Relaxed structures from a DFT study of interstitial Au in La2O3 (P-3m1)

They can include metastable forms and reference structures, such as a clean host or a free molecule. Learned potentials proposed many of the starting structures, and made any amorphous part.

A periodic cell (AuLa24O36, charge +3), relaxed in r2SCAN:
61
Lattice="7.8705 0 -6.1266 -3.9353 6.8161 -6.1266 3.9353 6.8161 6.1266" pbc="T T T"
O 3.912 9.073 -8.311
O 5.85 5.618 -8.231
O 1.898 5.655 -8.197
La 2.044 7.905 -7.706
La 3.9 4.478 -7.621
La 5.731 7.89 -7.45
O 3.84 6.88 -6.168
O 5.871 10.189 -6.158
O 5.95 3.298 -6.058
O -0.091 6.99 -5.661
La 3.988 2.234 -4.65
La 1.994 5.577 -4.744
La 6.016 5.645 -4.69
La 7.851 2.28 -4.633
La -2.117 5.517 -4.633
La 7.856 9.038 -4.628
La 3.92 9.09 -4.601
La 5.888 12.458 -4.635
O 3.969 4.546 -4.074
O -0.027 4.515 -4.032
O 5.875 7.939 -4.035
O 5.91 1.093 -3.932
O 7.901 4.495 -3.938
O 1.885 7.998 -3.946
O 3.958 11.323 -3.903
O 7.782 11.291 -3.9
O -2.051 7.842 -3.819
Au -0.074 7.682 -3.713
O 1.953 5.729 -2.32
O 5.975 5.719 -2.29
O 0.016 2.266 -2.171
O 9.889 5.673 -2.171
O 3.931 9.046 -2.182
O 7.889 9.042 -2.176
O -0.053 8.848 -2.076
O 2.008 12.492 -2.123
O 3.953 2.345 -1.898
La 3.964 4.785 -1.773
La 0.007 4.56 -1.556
La 0.003 11.298 -1.563
La 1.885 1.103 -1.523
La 7.911 4.537 -1.521
La 5.934 7.94 -1.539
La 9.856 7.937 -1.513
La 3.912 11.245 -1.515
La 2.057 7.917 -1.344
O 3.955 6.8 -0.137
O 1.88 10.186 -0.055
O 1.895 3.543 -0.012
O 6.052 3.616 -0.013
O 5.923 10.184 0.015
O 0.041 13.537 -0.005
O 0.052 6.703 0.073
O 7.868 6.815 0.06
La 4.013 2.837 0.64
La 1.938 5.689 1.533
La 6 5.728 1.529
La 3.98 9.078 1.525
O 3.991 4.539 2.121
O 2.001 7.966 2.138
O 5.95 7.98 2.226

A periodic cell (AuLa24O36, charge +1), relaxed in r2SCAN:
61
Lattice="7.8705 0 -6.1266 -3.9353 6.8161 -6.1266 3.9353 6.8161 6.1266" pbc="T T T"
O 1.999 5.673 -8.316
O 3.927 9.095 -8.298
O 5.89 5.67 -8.244
La 3.962 4.526 -7.679
La 1.941 7.936 -7.65
La 5.834 8.005 -7.561
O 0.018 6.833 -6.344
O 5.989 3.36 -6.148
O 2.048 3.465 -6.092
O 3.926 6.811 -6.111
O 5.821 10.216 -6.144
O 7.875 13.568 -6.091
O 7.882 6.83 -6.014
La -2.128 5.585 -4.767
La 2.165 5.606 -4.767
La 0.006 9.304 -4.765
La 3.978 2.262 -4.64
La 7.882 2.259 -4.61
La 5.974 5.705 -4.634
La 7.866 9.048 -4.631
La 3.917 9.122 -4.603
La 5.872 12.501 -4.64
O 5.918 1.125 -3.957
O 4.02 4.548 -3.978
O 7.897 4.532 -3.962
O 0.023 4.587 -3.978
O -1.942 7.944 -3.982
O 1.953 7.972 -3.977
O 5.881 7.97 -3.963
O 7.834 11.321 -3.977
O 3.919 11.388 -3.952
Au 0.013 6.828 -3.325
O 0.036 2.274 -2.171
O 3.959 2.322 -2.188
O 5.94 5.717 -2.187
O 9.824 5.71 -2.183
O 3.95 9.129 -2.167
O 7.888 9.072 -2.18
O 1.947 12.509 -2.186
O 2.017 5.695 -2.118
O -0.007 9.135 -2.118
La 3.971 4.595 -1.55
La -0.026 11.378 -1.55
La 2.031 1.135 -1.524
La 7.886 4.559 -1.513
La 5.912 7.969 -1.509
La 9.859 7.972 -1.51
La 3.937 11.43 -1.523
La 0.017 4.47 -1.433
La 2.047 8.023 -1.436
O 2.006 3.42 0.013
O 5.853 3.474 0.03
O 7.88 6.829 0.028
O 3.971 6.929 -0.019
O 1.965 10.264 0.017
La 1.941 5.74 1.497
La 5.923 5.74 1.485
La 3.976 9.124 1.521
O 3.924 4.627 2.149
O 2.001 7.996 2.166
O 5.939 7.989 2.172

A periodic cell (AuLa24O36, charge -1), relaxed in r2SCAN:
61
Lattice="7.8705 0 -6.1266 -3.9353 6.8161 -6.1266 3.9353 6.8161 6.1266" pbc="T T T"
O 1.961 5.667 -8.278
O 3.885 9.105 -8.278
O 5.766 5.558 -8.201
La 5.828 7.96 -7.678
La 3.886 4.465 -7.637
La 1.941 7.918 -7.598
O -0.003 6.826 -6.298
O 5.876 3.29 -6.144
O 2.093 3.375 -6.114
O 3.92 6.787 -6.129
O 7.869 6.824 -6.053
O 5.796 10.322 -6.144
O 7.772 13.559 -6.112
La 7.772 2.279 -4.656
La -2.075 5.59 -4.658
La 2.107 5.649 -4.664
La 5.931 5.721 -4.701
La 7.883 9.056 -4.699
La -0.033 9.225 -4.667
La 3.95 2.265 -4.62
La 3.984 9.181 -4.649
La 5.878 12.497 -4.619
O 0.051 4.352 -4.078
O -2.165 8.02 -4.072
O 2.119 8.102 -4.066
O 4.004 4.54 -3.981
O 7.86 4.544 -4.017
O 5.902 7.972 -4.015
O 7.82 11.314 -3.984
O 5.87 1.103 -3.906
O 3.913 11.415 -3.903
Au 0.001 6.822 -3.217
O 5.951 5.723 -2.257
O 9.783 5.712 -2.258
O 7.879 9.035 -2.256
O 0.016 2.232 -2.15
O 3.956 2.288 -2.157
O 1.947 12.516 -2.154
O 2.145 5.637 -2.059
O 3.97 9.134 -2.14
O -0.051 9.274 -2.061
La 0.031 4.488 -1.551
La 2.004 8.022 -1.554
La 2.021 1.143 -1.474
La 4.037 4.555 -1.509
La 7.871 4.563 -1.544
La 5.915 7.949 -1.543
La 9.825 7.954 -1.545
La 3.91 11.412 -1.474
La -0.055 11.452 -1.508
O 2.004 3.414 -0.007
O 5.881 3.534 0.008
O 7.871 6.823 -0.013
O 4.062 6.861 -0.013
O 1.94 10.265 -0.003
La 1.923 5.696 1.427
La 5.907 5.708 1.504
La 3.984 9.012 1.469
O 3.91 4.611 2.141
O 1.978 7.954 2.107
O 5.953 7.95 2.219

A periodic cell (AuLa24O36, atomic moments summing to 0.9 μB), relaxed in r2SCAN:
61
Lattice="7.8705 0 -6.1266 -3.9353 6.8161 -6.1266 3.9353 6.8161 6.1266" pbc="T T T"
O 1.972 5.667 -8.3
O 3.893 9.096 -8.285
O 5.816 5.606 -8.243
La 3.917 4.493 -7.657
La 1.932 7.923 -7.623
La 5.819 7.98 -7.619
O -0.002 6.825 -6.308
O 5.934 3.327 -6.157
O 5.805 10.25 -6.155
O 2.075 3.42 -6.107
O 3.928 6.796 -6.13
O 7.821 13.547 -6.108
O 7.869 6.821 -6.031
La -2.098 5.589 -4.708
La 2.118 5.627 -4.713
La 5.945 5.712 -4.672
La 7.872 9.046 -4.672
La -0.022 9.248 -4.714
La 3.957 2.263 -4.634
La 7.82 2.268 -4.636
La 3.949 9.145 -4.633
La 5.874 12.494 -4.633
O 0.028 4.44 -4.034
O 4.003 4.542 -3.985
O 7.868 4.534 -3.985
O -2.078 7.99 -4.031
O 2.051 8.038 -4.031
O 5.888 7.969 -3.988
O 7.823 11.313 -3.986
O 5.887 1.109 -3.935
O 3.911 11.399 -3.934
Au 0 6.82 -3.229
O 0.021 2.244 -2.16
O 3.951 2.297 -2.178
O 5.935 5.72 -2.224
O 9.792 5.7 -2.224
O 7.882 9.049 -2.224
O 3.956 9.133 -2.155
O 1.943 12.509 -2.175
O 2.079 5.655 -2.11
O -0.03 9.208 -2.111
La 2.02 1.134 -1.499
La 0.02 4.469 -1.491
La 3.995 4.566 -1.531
La 7.863 4.558 -1.524
La 2.026 8.022 -1.495
La 5.91 7.96 -1.53
La 9.837 7.952 -1.53
La -0.045 11.41 -1.53
La 3.917 11.418 -1.499
O 1.993 3.419 -0.005
O 5.847 3.503 0.017
O 7.869 6.824 -0.004
O 3.998 6.892 -0.03
O 1.946 10.253 -0.004
La 1.923 5.709 1.456
La 5.905 5.716 1.494
La 3.97 9.058 1.489
O 3.909 4.612 2.139
O 1.984 7.965 2.137
O 5.94 7.964 2.19

A periodic cell (AuLa24O36, charge +2, atomic moments summing to 1 μB), relaxed in r2SCAN:
61
Lattice="7.8705 0 -6.1266 -3.9353 6.8161 -6.1266 3.9353 6.8161 6.1266" pbc="T T T"
O 3.958 6.79 -12.2
O 1.992 5.708 -8.328
O 3.941 9.076 -8.302
O 5.841 5.62 -8.194
La 3.923 4.52 -7.683
La 1.927 7.978 -7.68
La 5.758 7.946 -7.462
O 0.023 6.889 -6.336
O 5.9 10.165 -6.212
O 6.025 3.327 -6.103
O 1.993 3.496 -6.069
O 3.949 6.829 -6.143
O 7.869 6.776 -5.945
La -2.153 5.597 -4.764
La 2.139 5.719 -4.819
La 0.07 9.227 -4.84
La 3.96 2.293 -4.652
La 5.879 12.527 -4.654
La 7.915 2.234 -4.576
La 5.971 5.687 -4.598
La 7.887 9.021 -4.613
La 3.972 9.146 -4.599
O 2.051 8.046 -4.096
O 5.914 1.148 -3.968
O 3.954 4.586 -3.978
O 5.903 7.958 -3.951
O 7.814 11.312 -3.988
O 3.918 11.419 -3.98
O 7.907 4.504 -3.935
O -0.012 4.771 -3.946
O -1.832 7.847 -3.939
Au 0.014 6.835 -3.079
O 0.032 2.318 -2.197
O 3.925 2.346 -2.216
O 5.915 5.699 -2.184
O 9.857 5.681 -2.16
O 1.859 5.821 -2.213
O 0.039 8.899 -2.209
O 7.914 9.062 -2.172
O 4.014 9.17 -2.165
O 1.91 12.493 -2.181
La 3.915 4.618 -1.578
La -0.038 11.289 -1.572
La 2.002 1.134 -1.548
La 7.868 4.55 -1.503
La 5.95 7.953 -1.5
La 9.877 7.951 -1.508
La 3.944 11.465 -1.542
La 2.175 8.07 -1.383
La -0.049 4.44 -1.318
O 3.941 6.881 -0.073
O 1.977 3.427 -0.014
O 5.808 3.525 -0.045
O 7.881 6.83 -0.013
O 1.98 10.245 -0.014
La 1.955 5.718 1.527
La 5.892 5.715 1.483
La 3.997 9.197 1.549
O 5.908 7.986 2.137
O 3.926 4.533 2.171
O 2.049 7.993 2.155

A periodic cell (AuLa24O36, charge +3), relaxed in r2SCAN:
61
Lattice="7.8705 0 -6.1266 -3.9353 6.8161 -6.1266 3.9353 6.8161 6.1266" pbc="T T T"
Au 5.887 3.413 -9.186
O 5.811 5.314 -8.389
O 1.916 5.69 -8.257
O 3.947 9.085 -8.288
La 5.871 7.877 -7.698
La 1.989 7.996 -7.59
La 3.734 4.683 -7.354
O 3.989 6.805 -6.203
O 5.847 9.981 -6.216
O 1.974 3.389 -6.104
O 7.876 6.782 -6.105
O 1.973 10.207 -6.105
O -0.036 6.732 -6.017
O 6.012 3.422 -5.898
La -2.088 5.803 -4.871
La 7.744 9.085 -4.911
La 4.036 2.307 -4.566
La 3.961 9.031 -4.618
La 0.007 9.069 -4.619
La 5.86 12.504 -4.557
La 7.885 2.323 -4.546
La 1.822 5.648 -4.518
La 5.935 5.647 -4.54
O 7.77 11.358 -4.27
O 3.884 4.605 -3.977
O 1.988 7.893 -3.98
O 3.93 11.29 -3.973
O 5.942 1.126 -3.906
O -0.305 4.304 -3.891
O 7.928 4.594 -3.867
O -1.977 7.902 -3.946
O 6.007 7.956 -3.909
O 1.907 5.635 -2.19
O -0.021 9.008 -2.189
O 4.037 8.988 -2.15
O 8.16 9.341 -2.217
O 1.964 12.473 -2.173
O 3.98 2.325 -2.135
O 5.921 5.713 -2.093
O 9.9 5.708 -2.139
O 0.17 2.247 -2.014
La 6.086 7.968 -1.564
La 2.052 1.106 -1.547
La 7.914 4.532 -1.459
La 3.949 4.571 -1.485
La 1.995 7.953 -1.536
La 0.03 11.275 -1.535
La 3.88 11.274 -1.538
La 10.002 7.832 -1.259
La 0.145 4.507 -1.228
O 1.953 10.153 -0.24
O 7.984 6.895 -0.084
O 0.033 0.055 0.005
O 2.02 3.604 0.108
O 3.879 6.807 0.141
La 4.17 8.92 1.349
La 5.908 5.598 1.495
La 2.027 5.719 1.596
O 3.952 4.512 2.204
O 6.03 7.885 2.153
O 2.035 8.311 2.285

A periodic cell (AuLa24O36, charge +1), relaxed in r2SCAN:
61
Lattice="7.8705 0 -6.1266 -3.9353 6.8161 -6.1266 3.9353 6.8161 6.1266" pbc="T T T"
O 5.944 5.685 -8.335
O 1.946 5.842 -8.325
O 3.97 9.109 -8.271
La 3.875 4.714 -7.736
La 5.937 7.946 -7.651
La 2.059 8.006 -7.55
O 1.992 3.67 -6.236
O 3.975 6.858 -6.199
O 6.091 3.567 -6.1
O 7.802 6.878 -6.103
O 5.962 10.162 -6.146
O 2.155 10.305 -6.048
O -0.002 6.503 -5.932
La 4.167 2.498 -5.36
La 0.051 9.032 -4.667
La 1.955 5.611 -4.607
La 5.915 5.758 -4.585
La 3.965 9.148 -4.572
La 7.848 9.115 -4.604
La 5.858 12.641 -4.599
La 7.783 2.441 -4.473
La -1.886 5.519 -4.543
O -2.03 7.915 -4.211
O 4.009 4.429 -3.982
O 2.01 7.944 -4.007
O 5.761 1.36 -3.932
O 0.03 4.381 -3.886
O 5.921 8.009 -3.857
O 3.938 11.405 -3.906
O 7.817 11.381 -3.941
O 7.809 4.65 -3.842
Au 3.058 1.607 -3.009
O 9.904 5.59 -2.296
O 0.003 9.033 -2.25
O 0.113 2.082 -2.163
O 1.973 5.659 -2.179
O 5.864 5.729 -2.101
O 3.92 9.112 -2.1
O 1.873 12.616 -2.103
O 7.916 9.15 -1.942
La 9.878 7.8 -1.647
La 0.023 4.45 -1.5
La 3.933 4.603 -1.523
La 1.963 7.926 -1.522
La 5.855 7.971 -1.462
La -0.023 11.29 -1.538
La 3.936 11.441 -1.487
La 7.898 4.599 -1.447
O 3.863 2.205 -1.267
La 1.643 0.988 -0.757
O 3.835 6.739 -0.065
O 8.146 6.712 -0.147
O 11.559 6.708 -0.024
O 1.664 3.514 0.112
O 1.941 10.194 0.065
La 1.949 5.631 1.446
O 6.064 7.961 1.4
La 5.897 5.591 1.519
La 3.923 9.03 1.492
O 3.962 4.468 2.086
O 1.951 7.944 2.127

A periodic cell (AuLa24O36, atomic moments summing to 0.8 μB), relaxed in r2SCAN:
61
Lattice="7.8705 0 -6.1266 -3.9353 6.8161 -6.1266 3.9353 6.8161 6.1266" pbc="T T T"
O 1.957 5.632 -8.359
O 3.937 9.022 -8.376
O 5.856 5.673 -8.303
La 2.008 7.903 -7.705
La 5.961 7.973 -7.653
La 3.907 4.541 -7.648
O 2.184 9.956 -6.261
O 5.834 3.406 -6.182
O 7.79 6.947 -6.161
O 0.012 6.74 -6.108
O 3.921 6.725 -6.126
O -3.641 6.906 -6.036
O 5.932 9.831 -5.985
La 0.088 8.991 -4.806
La 7.923 2.244 -4.653
La 3.963 9.029 -4.683
La 5.843 12.49 -4.681
La 3.859 2.225 -4.626
La 1.949 5.615 -4.632
La 5.822 5.625 -4.599
La -1.904 5.734 -4.545
La 7.772 8.972 -4.535
O 5.882 1.11 -4.072
O 7.862 11.339 -4.14
O 3.893 11.384 -4.073
O 7.866 4.641 -4.008
O 1.958 7.879 -3.995
O 0.015 4.521 -3.894
O 3.874 4.496 -3.943
O 5.862 7.818 -3.861
O -1.848 7.95 -3.948
O 3.92 9.167 -2.291
O 0.091 9.284 -2.263
O -0.159 2.199 -2.207
O 7.809 9.091 -2.153
O 1.821 12.381 -2.231
O 3.932 2.196 -2.149
O 5.821 5.597 -2.085
O 1.934 5.674 -1.971
La 1.987 8.059 -1.633
La 3.929 11.364 -1.572
La 1.872 1.114 -1.533
La -0.088 4.429 -1.528
La 3.888 4.432 -1.488
La 7.753 4.464 -1.456
La 5.807 7.946 -1.469
La 9.74 7.952 -1.448
O 9.792 5.664 -1.075
La 0.157 11.384 -0.964
O 1.68 3.201 -0.206
O 3.797 7.202 -0.077
O 2.044 10.176 -0.008
O 5.828 10.267 -0.019
O 7.537 6.968 0.099
La 1.852 5.847 0.946
O 3.921 4.559 1.025
La 5.873 5.733 1.479
La 3.829 9.062 1.516
O 5.807 7.968 2.207
O 1.879 7.724 2.258
Au 2.329 3.98 3.014

A periodic cell (AuLa24O36, atomic moments summing to 0.8 μB), relaxed in r2SCAN:
61
Lattice="7.8705 0 -6.1266 -3.9353 6.8161 -6.1266 3.9353 6.8161 6.1266" pbc="T T T"
O 1.783 5.651 -8.419
O 5.945 5.654 -8.401
O 3.968 9.087 -8.153
La 6.031 7.927 -7.751
La 1.876 7.986 -7.762
La 3.913 4.617 -7.678
O 6.179 10.026 -6.263
O 5.958 3.476 -6.172
O 3.982 6.719 -6.176
O 2.273 3.673 -6.099
O 0.116 6.965 -6.144
La 4.081 8.978 -5.217
O 3.972 11.383 -5.074
La 3.938 2.339 -4.707
La 5.915 12.577 -4.716
La 7.914 2.29 -4.643
La -2.048 5.697 -4.635
La 5.962 5.701 -4.608
La 0.124 9.045 -4.643
La 7.859 9.167 -4.646
La 2.126 5.706 -4.54
O 0.04 4.572 -4.215
O 5.935 1.196 -4.01
O -1.935 7.994 -3.989
O 7.791 11.459 -3.952
O 7.877 4.528 -3.941
O 4.058 4.59 -3.888
O 2.23 7.951 -3.93
O 5.784 8.027 -3.947
Au 2.708 10.127 -3.032
O 3.86 2.251 -2.31
O 7.894 9.171 -2.265
O -0.018 2.306 -2.248
O 1.955 5.643 -2.179
O 0.115 8.974 -2.223
O 2.099 12.566 -2.157
O 5.961 5.733 -2.111
O 9.867 5.682 -2.108
La 1.937 1.185 -1.573
La 9.816 7.992 -1.557
La -0.012 4.523 -1.542
La 3.965 4.501 -1.484
La 7.889 4.603 -1.487
La 5.984 8.006 -1.529
La 0.072 11.293 -1.519
La 1.971 7.812 -1.354
O 3.972 9.115 -1.13
La 4.067 11.551 -0.997
O 5.655 3.213 -0.18
O 7.903 7.157 -0.152
O -0.006 6.769 -0.07
O 0.024 0.059 0.012
O 1.93 3.381 -0.039
O 3.87 6.515 0.068
O 1.715 10.381 0.156
La 5.841 5.723 1.439
La 3.881 9.073 1.428
La 2.007 5.613 1.533
O 5.849 7.975 2.035
O 1.957 7.915 2.073
O 3.933 4.51 2.207

A periodic cell (AuLa24O36, charge -1), relaxed in r2SCAN:
61
Lattice="7.8705 0 -6.1266 -3.9353 6.8161 -6.1266 3.9353 6.8161 6.1266" pbc="T T T"
O 2.014 5.636 -8.382
O 4.074 8.943 -8.393
O 5.754 5.638 -8.117
La 2.009 7.862 -7.717
La 3.871 4.482 -7.635
La 5.701 7.959 -7.096
O 0.336 6.712 -6.274
O 3.769 6.843 -6.129
O 5.483 10.419 -6.092
O 5.839 3.311 -6.015
O 7.914 6.526 -5.951
O -2.063 7.953 -5.209
La 0.048 9.26 -5.164
La 7.78 2.232 -4.704
La 5.824 12.476 -4.655
La 3.911 2.29 -4.615
La -1.976 5.624 -4.61
La 5.943 5.596 -4.637
La 1.956 5.843 -4.598
La 7.943 9.063 -4.641
La 3.888 9.246 -4.528
O 5.887 7.969 -4.213
O 5.848 1.126 -3.95
O 7.838 4.421 -3.966
O 3.899 4.558 -3.989
O 1.972 8.193 -3.983
O 7.866 11.325 -4.04
O 0.051 4.571 -3.886
O 3.823 11.464 -3.84
Au -0.389 7.518 -3.037
O 5.916 5.747 -2.285
O 9.741 5.674 -2.255
O 2.038 5.858 -2.201
O 7.844 9.05 -2.184
O -0.008 2.318 -2.065
O 3.984 9.115 -2.144
O 1.882 12.533 -2.062
O 3.942 2.311 -2.027
La 7.818 4.498 -1.558
La 3.922 4.68 -1.603
La 1.93 1.155 -1.48
La 0.042 4.666 -1.504
La 9.818 7.93 -1.527
La 5.914 7.951 -1.501
La -0.114 11.43 -1.474
La 3.951 11.419 -1.451
La 2.032 8.061 -1.43
O -0.024 9.199 -0.913
O 2.065 3.79 -0.125
O 11.401 6.66 -0.115
O 5.941 3.552 -0.037
O 3.993 6.83 -0.037
O 7.77 6.816 0.001
O 5.929 10.174 -0.012
O 2.305 10.384 0.151
La 1.931 5.649 1.495
La 3.982 9.165 1.55
La 5.852 5.716 1.552
O 2.029 7.974 2.13
O 3.936 4.387 2.231
O 5.912 7.963 2.194

A periodic cell (AuLa24O36, charge +3), relaxed in r2SCAN:
61
Lattice="7.8705 0 -6.1266 -3.9353 6.8161 -6.1266 3.9353 6.8161 6.1266" pbc="T T T"
O 1.622 5.956 -8.364
O 5.835 5.694 -8.281
O 3.924 9.112 -8.276
La 3.807 4.739 -7.755
La 5.917 7.968 -7.646
La 2.083 8.151 -7.294
O 3.856 6.788 -6.203
O 7.833 6.855 -6.169
O 6.085 10.373 -6.21
O 5.949 3.43 -6.072
O 2.238 10.362 -6.116
O -0.053 6.602 -5.824
La 3.945 2.495 -5.159
La 5.921 12.448 -4.861
La -1.938 5.655 -4.578
La 1.87 5.673 -4.555
La 5.884 5.701 -4.648
La -0.065 9.041 -4.647
La 3.947 9.115 -4.561
La 7.874 9.149 -4.646
La 7.755 2.337 -4.525
O 3.914 4.456 -3.953
O -2.046 7.967 -3.996
O 1.942 7.987 -4.008
O 5.949 7.987 -3.999
O 4.011 11.297 -3.998
O -0.039 4.422 -3.903
O 7.828 4.607 -3.936
O 7.766 11.431 -3.929
O 5.479 1.246 -3.758
Au 3.922 0.179 -3.002
O 9.903 5.702 -2.285
O 2.287 12.734 -2.281
O 0.035 2.212 -2.205
O 5.871 5.69 -2.224
O 3.905 9.008 -2.159
O -0.025 9.106 -2.207
O 1.943 5.691 -2.118
O 7.869 9.214 -2.073
La 3.933 4.587 -1.558
La 7.904 4.607 -1.568
La 5.906 7.92 -1.587
La 9.838 7.942 -1.638
La 0.035 11.366 -1.604
La -0.062 4.541 -1.479
La 1.889 7.958 -1.507
La 3.9 11.179 -1.368
O 3.885 2.331 -1.187
La 1.808 1.266 -1.135
O 7.93 6.802 -0.146
O 1.907 10.349 -0.146
O 11.685 6.871 -0.014
O 5.823 10.276 -0.02
O 1.563 3.434 0.129
O 4.128 6.832 0.071
La 5.909 5.566 1.298
La 1.938 5.665 1.452
La 4.055 8.996 1.582
O 3.985 4.53 2.09
O 1.984 8.009 2.065
O 6.307 8.034 2.322

A periodic cell (AuLa24O36, charge +3, atomic moments summing to 1.9 μB), relaxed in r2SCAN:
61
Lattice="7.8705 0 -6.1266 -3.9353 6.8161 -6.1266 3.9353 6.8161 6.1266" pbc="T T T"
O 5.884 5.714 -8.267
O 1.808 5.811 -8.286
O 3.912 9.136 -8.285
La 3.888 4.64 -7.697
La 5.905 7.986 -7.6
La 2.102 8.07 -7.383
O 3.9 6.885 -6.17
O 7.852 0.033 -6.121
O 1.952 3.44 -6.114
O 5.824 3.453 -6.088
O 7.857 6.849 -6.119
O 5.929 10.311 -6.089
O -0.011 6.832 -5.892
La 3.915 2.466 -4.856
La 6.035 12.454 -4.853
La -1.923 5.713 -4.556
La 1.921 5.746 -4.554
La 5.881 5.726 -4.64
La -0.032 9.062 -4.557
La 7.872 9.118 -4.638
La 7.791 2.309 -4.539
La 3.954 9.187 -4.536
O 5.74 1.1 -3.958
O 7.845 4.579 -3.974
O 5.888 7.995 -3.98
O 7.861 11.414 -3.953
O 3.932 11.564 -3.958
O 0.003 4.513 -3.92
O 3.902 4.564 -3.949
O -2.035 7.998 -3.927
O 2.003 8.017 -3.936
Au 3.925 0.033 -3.054
O -0.019 2.278 -2.16
O 5.84 5.679 -2.185
O 9.88 5.693 -2.186
O 3.941 9.127 -2.163
O 7.843 9.178 -2.184
O 3.914 2.13 -2.141
O 1.96 5.697 -2.127
O -0.003 9.119 -2.14
O 2.101 12.594 -2.149
La 3.898 4.504 -1.577
La 7.87 4.628 -1.551
La 5.922 7.946 -1.554
La 0.05 11.388 -1.575
La -0.031 4.576 -1.471
La 1.958 7.971 -1.477
La 9.772 7.976 -1.549
La 1.804 1.236 -1.257
La 3.926 11.225 -1.257
O 7.851 6.852 -0.213
O 1.905 3.383 -0.017
O 5.903 3.442 0.004
O 2.023 10.238 -0.017
O 3.952 6.812 0.051
La 5.75 5.628 1.274
La 1.943 5.705 1.491
La 3.956 9.05 1.582
O 3.935 4.556 2.167
O 6.037 7.885 2.183
O 1.957 7.976 2.159

A periodic cell (AuLa24O36, charge +1), relaxed in r2SCAN:
61
Lattice="7.8705 0 -6.1266 -3.9353 6.8161 -6.1266 3.9353 6.8161 6.1266" pbc="T T T"
O 1.961 5.62 -8.352
O 3.903 8.995 -8.365
O 5.852 5.633 -8.314
La 1.971 7.902 -7.721
La 3.894 4.545 -7.641
La 5.89 7.906 -7.624
O 7.796 6.948 -6.173
O 2.145 9.928 -6.239
O 1.911 3.456 -6.147
O 0.021 6.747 -6.145
O 3.999 6.722 -6.119
O 5.989 3.469 -6.044
O -3.68 6.945 -6.05
O 5.895 9.811 -5.987
La 0.055 9.003 -4.9
La 7.886 2.193 -4.677
La 3.958 8.993 -4.653
La 5.827 12.474 -4.662
La 3.848 2.238 -4.64
La 1.959 5.633 -4.631
La 5.908 5.588 -4.566
La -1.906 5.731 -4.549
La 7.774 8.974 -4.524
O 7.856 11.34 -4.161
O 5.848 1.091 -4.072
O 3.884 11.356 -4.065
O 3.915 4.53 -3.965
O 1.894 7.908 -3.985
O 0.026 4.534 -3.927
O -1.863 7.912 -3.945
O 8.247 4.622 -3.792
O 5.876 7.79 -3.843
O -0.101 9.542 -2.428
O 3.89 9.142 -2.277
O -0.16 2.216 -2.223
O 3.919 2.226 -2.173
O 1.824 12.399 -2.212
O 5.88 5.56 -2.111
O 7.831 9.096 -2.115
O 1.951 5.718 -1.991
La 1.915 8.113 -1.655
La 1.867 1.133 -1.554
La 3.927 11.358 -1.567
La -0.057 4.445 -1.542
La 3.901 4.458 -1.523
La 5.808 7.938 -1.461
La 9.759 7.926 -1.469
La 7.751 4.436 -1.316
O 9.801 5.656 -1.1
La 0.119 11.444 -0.961
O 1.697 3.208 -0.208
O 3.763 7.225 -0.118
O 1.977 10.127 -0.045
O 7.533 6.921 0.104
La 1.947 5.872 0.919
O 3.918 4.584 1.035
La 5.868 5.723 1.509
La 3.834 9.076 1.497
O 5.803 7.975 2.188
O 1.897 7.735 2.257
Au 2.18 3.799 3.014

A periodic cell (AuLa24O36, charge +2, atomic moments summing to 0.9 μB), relaxed in r2SCAN:
61
Lattice="7.8705 0 -6.1266 -3.9353 6.8161 -6.1266 3.9353 6.8161 6.1266" pbc="T T T"
O 1.974 5.629 -8.382
O 5.856 5.665 -8.33
O 3.884 9.042 -8.332
La 3.905 4.547 -7.654
La 1.962 7.907 -7.718
La 5.863 7.909 -7.575
O 1.938 3.469 -6.152
O 2.028 10.038 -6.206
O 4.015 6.724 -6.116
O 0.029 6.765 -6.126
O 7.755 6.942 -6.146
O 5.998 3.488 -6.028
O 5.864 9.893 -5.959
La 0.074 8.996 -4.899
La 3.877 2.241 -4.651
La 7.832 2.21 -4.694
La 5.823 12.467 -4.652
La 1.958 5.636 -4.626
La 5.894 5.612 -4.572
La 3.959 9.007 -4.629
La -1.902 5.767 -4.542
La 7.775 8.995 -4.529
O 7.88 11.36 -4.179
O 5.846 1.086 -4.042
O 0.008 4.537 -3.951
O 1.905 7.919 -3.978
O 3.881 11.35 -4.027
O 3.905 4.518 -3.936
O -1.901 7.995 -3.941
O 8.229 4.586 -3.816
O 5.877 7.824 -3.837
O -0.123 9.488 -2.356
O -0.146 2.209 -2.249
O 3.919 2.232 -2.185
O 3.91 9.117 -2.243
O 1.858 12.412 -2.186
O 5.86 5.575 -2.133
O 7.863 9.089 -2.11
O 1.93 5.721 -2.001
La 1.921 8.101 -1.651
La 1.873 1.143 -1.568
La -0.065 4.443 -1.565
La 3.883 4.472 -1.533
O 9.873 5.53 -1.54
La 5.834 7.921 -1.459
La 9.786 7.877 -1.525
La 3.943 11.35 -1.545
La 7.703 4.473 -1.299
La 0.18 11.43 -0.943
O 1.729 3.235 -0.223
O 3.815 7.101 -0.103
O 2.02 10.116 -0.063
O 0.145 0.119 0.035
O 7.678 6.801 0.042
La 1.92 5.875 0.921
O 3.806 4.56 1.421
La 5.853 5.692 1.535
La 3.854 9.071 1.476
O 5.841 7.953 2.145
O 1.899 7.771 2.206
Au 2.166 3.769 3.046
